Relaxed structures: Ba2WO5

In Ba2WO5, one W atom in 4 was replaced by Li, Ru or Pd. All runs used one cell of 32 atoms, in which the atoms and the lattice relaxed.

Li substituting for W in Ba2WO5 (Pnma), 1 in 4, spin-polarized, relaxed in r2SCAN:
32
Lattice="0 -5.7341 0 -7.425 0 0.1586 0.2473 0 -11.5282" pbc="T T T"
Li -0.515 -4.301 -11.198
O -6.789 -2.797 -11.117
O -6.789 -0.07 -11.117
Ba -4.443 -4.301 -10.791
O -4.474 -1.434 -10.648
O -2.011 -5.456 -9.794
O -2.011 -3.145 -9.794
O -1.336 -4.301 -9.402
Ba 0.137 -1.434 -9.1
Ba -3.792 -1.434 -8.085
O -3.873 -4.301 -7.918
O -6.081 -5.668 -7.005
O -6.081 -2.934 -7.005
O -1.609 -1.434 -6.768
Ba -1.272 -4.301 -6.585
W -4.987 -4.301 -6.426
O -3.664 -2.865 -5.67
O -3.664 -0.002 -5.67
W -2.285 -1.434 -4.939
O -5.739 -4.301 -4.643
Ba -5.988 -1.434 -4.522
O -1.196 -2.808 -4.429
O -1.196 -0.059 -4.429
O -3.348 -1.434 -3.424
Ba -3.538 -4.301 -3.174
Ba -7.265 -4.301 -2.277
O 0.036 -1.434 -2.097
O -5.075 -2.803 -1.474
O -5.075 -0.064 -1.474
O -2.139 -4.301 -1.009
Ba -2.463 -1.434 -0.848
W -6.072 -1.434 -0.609

Li substituting for W in Ba2WO5 (Pnma), 1 in 4, spin-polarized, relaxed in PBEsol:
32
Lattice="0 -5.6913 0 -7.3587 0 0.1549 0.241 0 -11.4485" pbc="T T T"
Li -0.528 -4.268 -11.13
O -6.714 -2.781 -11.009
O -6.714 -0.064 -11.009
Ba -4.394 -4.268 -10.745
O -4.39 -1.423 -10.588
O -2.004 -5.42 -9.711
O -2.004 -3.117 -9.711
O -1.342 -4.268 -9.316
Ba 0.125 -1.423 -9.029
Ba -3.777 -1.423 -8.029
O -3.843 -4.268 -7.883
O -6.048 -5.641 -6.954
O -6.048 -2.896 -6.954
O -1.602 -1.423 -6.749
Ba -1.272 -4.268 -6.53
W -4.953 -4.268 -6.381
O -3.629 -2.844 -5.636
O -3.629 -0.001 -5.636
W -2.263 -1.423 -4.914
O -5.693 -4.268 -4.597
Ba -5.937 -1.423 -4.487
O -1.162 -2.795 -4.406
O -1.162 -0.051 -4.406
O -3.328 -1.423 -3.396
Ba -3.502 -4.268 -3.148
Ba -7.207 -4.268 -2.265
O 0.016 -1.423 -2.075
O -5.027 -2.793 -1.48
O -5.027 -0.052 -1.48
O -2.112 -4.268 -1.029
Ba -2.457 -1.423 -0.866
W -6.016 -1.423 -0.599

Li substituting for W in Ba2WO5 (Pnma), 1 in 4, spin-polarized, relaxed in r2SCAN+D3(BJ):
32
Lattice="0 -5.7156 0 -7.3887 0 0.1571 0.2449 0 -11.4754" pbc="T T T"
Li -0.521 -4.287 -11.141
O -6.765 -2.791 -11.072
O -6.765 -0.067 -11.072
Ba -4.422 -4.287 -10.741
O -4.454 -1.429 -10.601
O -2.006 -5.442 -9.751
O -2.006 -3.131 -9.751
O -1.33 -4.287 -9.357
Ba 0.132 -1.429 -9.053
Ba -3.774 -1.429 -8.053
O -3.853 -4.287 -7.892
O -6.058 -5.652 -6.974
O -6.058 -2.921 -6.974
O -1.591 -1.429 -6.744
Ba -1.253 -4.287 -6.562
W -4.962 -4.287 -6.397
O -3.643 -2.856 -5.644
O -3.643 -0.002 -5.644
W -2.266 -1.429 -4.915
O -5.714 -4.287 -4.615
Ba -5.957 -1.429 -4.485
O -1.177 -2.803 -4.407
O -1.177 -0.055 -4.407
O -3.325 -1.429 -3.4
Ba -3.514 -4.287 -3.16
Ba -7.234 -4.287 -2.267
O 0.024 -1.429 -2.097
O -5.052 -2.796 -1.48
O -5.052 -0.062 -1.48
O -2.148 -4.287 -0.987
Ba -2.445 -1.429 -0.832
W -6.047 -1.429 -0.613

Li substituting for W in Ba2WO5 (Pnma), 1 in 4, spin-polarized, relaxed in HSE06:
32
Lattice="0 -5.7285 0 -7.4621 0 0.1787 0.2806 0 -11.4884" pbc="T T T"
Li -0.426 -4.296 -11.119
O -6.74 -2.789 -11.033
O -6.74 -0.075 -11.033
Ba -4.431 -4.296 -10.73
O -4.422 -1.432 -10.625
O -1.985 -5.441 -9.791
O -1.985 -3.151 -9.791
O -1.323 -4.296 -9.375
Ba 0.128 -1.432 -9.072
Ba -3.803 -1.432 -8.055
O -3.909 -4.296 -7.873
O -6.098 -5.661 -6.957
O -6.098 -2.932 -6.957
O -1.641 -1.432 -6.738
Ba -1.332 -4.296 -6.564
W -5.017 -4.296 -6.392
O -3.68 -2.863 -5.637
O -3.68 -0.001 -5.637
W -2.294 -1.432 -4.915
O -5.739 -4.296 -4.604
Ba -5.984 -1.432 -4.502
O -1.213 -2.802 -4.413
O -1.213 -0.062 -4.413
O -3.352 -1.432 -3.405
Ba -3.559 -4.296 -3.171
Ba -7.267 -4.296 -2.254
O -7.405 -1.432 -1.885
O -5.099 -2.802 -1.456
O -5.099 -0.063 -1.456
O -2.109 -4.296 -0.995
Ba -2.49 -1.432 -0.838
W -6.08 -1.432 -0.578

Ru substituting for W in Ba2WO5 (Pnma), 1 in 4, spin-polarized, relaxed in r2SCAN:
32
Lattice="0 -5.7422 0 -7.3935 0 0.0335 0.0522 0 -11.5044" pbc="T T T"
Ru -1.254 -4.307 -10.735
Ba -4.899 -4.307 -10.544
O -5.277 -1.436 -10.442
O -2.345 -5.654 -10.109
O -2.345 -2.959 -10.109
O -0.046 -4.307 -9.364
Ba -0.131 -1.436 -9.083
Ba -3.862 -1.436 -8.179
O -3.899 -4.307 -7.961
O -6.107 -5.675 -7.029
O -6.107 -2.938 -7.029
Ba -1.318 -4.307 -6.751
O -1.655 -1.436 -6.807
W -5.02 -4.307 -6.475
O -3.692 -2.868 -5.729
O -3.692 -0.003 -5.729
W -2.347 -1.436 -4.991
O -5.704 -4.307 -4.66
Ba -6.062 -1.436 -4.736
O -1.272 -2.82 -4.461
O -1.272 -0.051 -4.461
O -3.438 -1.436 -3.48
Ba -3.506 -4.307 -3.275
Ba -7.205 -4.307 -2.413
O -7.184 -1.436 -2.246
O -4.998 -2.81 -1.304
O -4.998 -0.061 -1.304
O -2.012 -4.307 -0.988
Ba -2.361 -1.436 -0.898
W -6.09 -1.436 -0.732
O -0.012 -2.831 -0.019
O -0.012 -0.041 -0.019

Ru substituting for W in Ba2WO5 (Pnma), 1 in 4, spin-polarized, relaxed in PBEsol:
32
Lattice="0 -5.6825 0 -7.3312 0 0.0203 0.0316 0 -11.4197" pbc="T T T"
Ru -1.238 -4.262 -10.675
Ba -4.85 -4.262 -10.477
O -5.258 -1.421 -10.363
O -2.344 -5.617 -10.063
O -2.344 -2.907 -10.063
O -0.098 -4.262 -9.233
Ba -0.164 -1.421 -9.016
Ba -3.843 -1.421 -8.125
O -3.869 -4.262 -7.927
O -6.078 -5.635 -6.984
O -6.078 -2.889 -6.984
O -1.65 -1.421 -6.778
Ba -1.313 -4.262 -6.702
W -4.99 -4.262 -6.433
O -3.668 -2.838 -5.692
O -3.668 -0.003 -5.692
W -2.331 -1.421 -4.957
Ba -6.023 -1.421 -4.715
O -5.672 -4.262 -4.617
O -1.247 -2.805 -4.43
O -1.247 -0.036 -4.43
O -3.421 -1.421 -3.444
Ba -3.481 -4.262 -3.256
Ba -7.165 -4.262 -2.41
O -7.148 -1.421 -2.238
O -4.942 -2.795 -1.313
O -4.942 -0.046 -1.313
O -2.042 -4.262 -1.004
Ba -2.341 -1.421 -0.89
W -6.026 -1.421 -0.741
O -0.006 -2.822 -0.014
O -0.006 -0.02 -0.014

Ru substituting for W in Ba2WO5 (Pnma), 1 in 4, spin-polarized, relaxed in r2SCAN+D3(BJ):
32
Lattice="0 -5.7217 0 -7.3558 0 0.0337 0.0523 0 -11.4622" pbc="T T T"
Ru -1.244 -4.291 -10.687
Ba -4.865 -4.291 -10.51
O -5.235 -1.43 -10.413
O -2.332 -5.638 -10.056
O -2.332 -2.944 -10.056
O -0.031 -4.291 -9.321
Ba -0.124 -1.43 -9.044
Ba -3.839 -1.43 -8.153
O -3.874 -4.291 -7.937
O -6.082 -5.66 -7.009
O -6.082 -2.923 -7.009
O -1.637 -1.43 -6.782
Ba -1.307 -4.291 -6.735
W -4.996 -4.291 -6.454
O -3.673 -2.857 -5.707
O -3.673 -0.004 -5.707
W -2.331 -1.43 -4.969
Ba -6.035 -1.43 -4.715
O -5.684 -4.291 -4.643
O -1.256 -2.815 -4.442
O -1.256 -0.046 -4.442
O -3.419 -1.43 -3.459
Ba -3.49 -4.291 -3.258
Ba -7.179 -4.291 -2.411
O -7.167 -1.43 -2.24
O -4.973 -2.804 -1.316
O -4.973 -0.057 -1.316
O -2.018 -4.291 -0.976
Ba -2.359 -1.43 -0.89
W -6.061 -1.43 -0.737
O -0.011 -2.823 -0.018
O -0.011 -0.038 -0.018

Ru substituting for W in Ba2WO5 (Pnma), 1 in 4, spin-polarized, relaxed in HSE06:
32
Lattice="0 -5.7396 0 -7.4176 0 0.035 0.0547 0 -11.4865" pbc="T T T"
Ru -1.27 -4.305 -10.732
Ba -4.935 -4.305 -10.518
O -5.325 -1.435 -10.398
O -2.351 -5.639 -10.13
O -2.351 -2.97 -10.13
O -0.073 -4.305 -9.381
Ba -0.146 -1.435 -9.087
Ba -3.888 -1.435 -8.152
O -3.926 -4.305 -7.937
O -6.119 -5.666 -7
O -6.119 -2.943 -7
O -1.687 -1.435 -6.806
Ba -1.345 -4.305 -6.73
W -5.037 -4.305 -6.454
O -3.703 -2.866 -5.718
O -3.703 -0.004 -5.718
W -2.354 -1.435 -4.99
Ba -6.066 -1.435 -4.726
O -5.695 -4.305 -4.641
O -1.283 -2.813 -4.471
O -1.283 -0.057 -4.471
O -3.43 -1.435 -3.48
Ba -3.506 -4.305 -3.278
Ba -7.201 -4.305 -2.389
O -7.166 -1.435 -2.241
O -5.015 -2.805 -1.265
O -5.015 -0.065 -1.265
O -1.976 -4.305 -0.999
Ba -2.335 -1.435 -0.91
W -6.106 -1.435 -0.713
O -0.017 -2.822 -0.023
O -0.017 -0.048 -0.023

Pd substituting for W in Ba2WO5 (Pnma), 1 in 4, spin-polarized, relaxed in r2SCAN:
32
Lattice="0 -5.7211 0 -7.4038 0 0.0102 0.0159 0 -11.5188" pbc="T T T"
Pd -1.233 -4.291 -10.763
Ba -4.823 -4.291 -10.609
O -5.298 -1.43 -10.528
O -2.356 -5.691 -10.08
O -2.356 -2.891 -10.08
O -0.046 -4.291 -9.274
Ba -0.143 -1.43 -9.086
Ba -3.877 -1.43 -8.206
O -3.953 -4.291 -8.004
O -6.136 -5.662 -7.029
O -6.136 -2.92 -7.029
Ba -1.348 -4.291 -6.791
O -1.682 -1.43 -6.821
W -5.049 -4.291 -6.49
O -3.711 -5.718 -5.755
O -3.711 -2.863 -5.755
W -2.364 -1.43 -5.008
Ba -6.088 -1.43 -4.751
O -5.733 -4.291 -4.672
O -1.289 -2.813 -4.474
O -1.289 -0.048 -4.474
O -3.464 -1.43 -3.507
Ba -3.532 -4.291 -3.3
Ba -7.283 -4.291 -2.445
O -7.238 -1.43 -2.247
O -5.031 -2.804 -1.377
O -5.031 -0.057 -1.377
O -2.162 -4.291 -0.992
Ba -2.355 -1.43 -0.883
W -6.081 -1.43 -0.779
O -0.008 -2.84 -0.02
O -0.008 -0.021 -0.02

Pd substituting for W in Ba2WO5 (Pnma), 1 in 4, spin-polarized, relaxed in PBEsol:
32
Lattice="0 -5.6682 0 -7.341 0 0.0006 0.0009 0 -11.4331" pbc="T T T"
Pd -1.232 -4.251 -10.705
Ba -4.805 -4.251 -10.524
O -5.273 -1.417 -10.429
O -2.372 -5.647 -10.047
O -2.372 -2.855 -10.047
O -0.121 -4.251 -9.154
Ba -0.173 -1.417 -9.021
Ba -3.85 -1.417 -8.152
O -3.901 -4.251 -7.961
O -6.095 -5.626 -6.994
O -6.095 -2.877 -6.994
O -1.669 -1.417 -6.783
Ba -1.329 -4.251 -6.724
W -5.008 -4.251 -6.45
O -3.684 -5.666 -5.713
O -3.684 -2.836 -5.713
W -2.346 -1.417 -4.968
Ba -6.043 -1.417 -4.732
O -5.698 -4.251 -4.634
O -1.266 -2.799 -4.431
O -1.266 -0.035 -4.431
O -3.456 -1.417 -3.469
Ba -3.504 -4.251 -3.27
Ba -7.223 -4.251 -2.433
O -7.181 -1.417 -2.251
O -4.969 -2.791 -1.366
O -4.969 -0.043 -1.366
O -2.15 -4.251 -1.024
Ba -2.338 -1.417 -0.881
W -6.024 -1.417 -0.777
O -0.003 -2.82 -0.019
O -0.003 -0.015 -0.019

Pd substituting for W in Ba2WO5 (Pnma), 1 in 4, spin-polarized, relaxed in r2SCAN+D3(BJ):
32
Lattice="0 -5.7013 0 -7.3627 0 0.0116 0.0181 0 -11.4744" pbc="T T T"
Pd -1.22 -4.276 -10.707
Ba -4.789 -4.276 -10.578
O -5.244 -1.425 -10.502
O -2.334 -5.673 -10.013
O -2.334 -2.879 -10.013
O -0.01 -4.276 -9.237
Ba -0.126 -1.425 -9.043
Ba -3.856 -1.425 -8.176
O -3.936 -4.276 -7.982
O -6.113 -5.647 -6.998
O -6.113 -2.905 -6.998
Ba -1.338 -4.276 -6.781
O -1.665 -1.425 -6.802
W -5.025 -4.276 -6.464
O -3.69 -5.699 -5.733
O -3.69 -2.853 -5.733
W -2.341 -1.425 -4.99
Ba -6.051 -1.425 -4.72
O -5.706 -4.276 -4.648
O -1.268 -2.808 -4.463
O -1.268 -0.042 -4.463
O -3.436 -1.425 -3.485
Ba -3.508 -4.276 -3.284
Ba -7.254 -4.276 -2.441
O -7.228 -1.425 -2.24
O -5.011 -2.797 -1.396
O -5.011 -0.053 -1.396
O -2.171 -4.276 -0.968
Ba -2.361 -1.425 -0.866
W -6.056 -1.425 -0.786
O -0.008 -2.83 -0.018
O -0.008 -0.02 -0.018

Pd substituting for W in Ba2WO5 (Pnma), 1 in 4, spin-polarized, relaxed in HSE06:
32
Lattice="0 -5.6936 0 -7.498 0 0.0217 0.034 0 -11.5284" pbc="T T T"
Pd -1.174 -4.27 -10.866
Ba -4.66 -4.27 -10.705
O -5.378 -1.423 -10.498
O -2.346 -5.69 -10.17
O -2.346 -2.85 -10.17
O -0.363 -4.27 -9.109
Ba -0.121 -1.423 -9.085
Ba -3.874 -1.423 -8.212
O -3.982 -4.27 -8.015
O -6.153 -5.64 -7.063
O -6.153 -2.901 -7.063
O -1.697 -1.423 -6.766
Ba -1.407 -4.27 -6.64
W -5.091 -4.27 -6.514
O -3.748 -5.689 -5.765
O -3.748 -2.852 -5.765
W -2.438 -1.423 -4.985
Ba -6.161 -1.423 -4.776
O -5.801 -4.27 -4.714
O -1.378 -2.79 -4.403
O -1.378 -0.057 -4.403
O -3.579 -1.423 -3.526
Ba -3.614 -4.27 -3.269
Ba -7.375 -4.27 -2.411
O -7.274 -1.423 -2.22
O -5.092 -2.783 -1.339
O -5.092 -0.064 -1.339
O -2.171 -4.27 -1.056
Ba -2.288 -1.423 -1.013
W -6.135 -1.423 -0.742
O -7.47 -2.841 0.022
O -7.47 -0.006 0.022
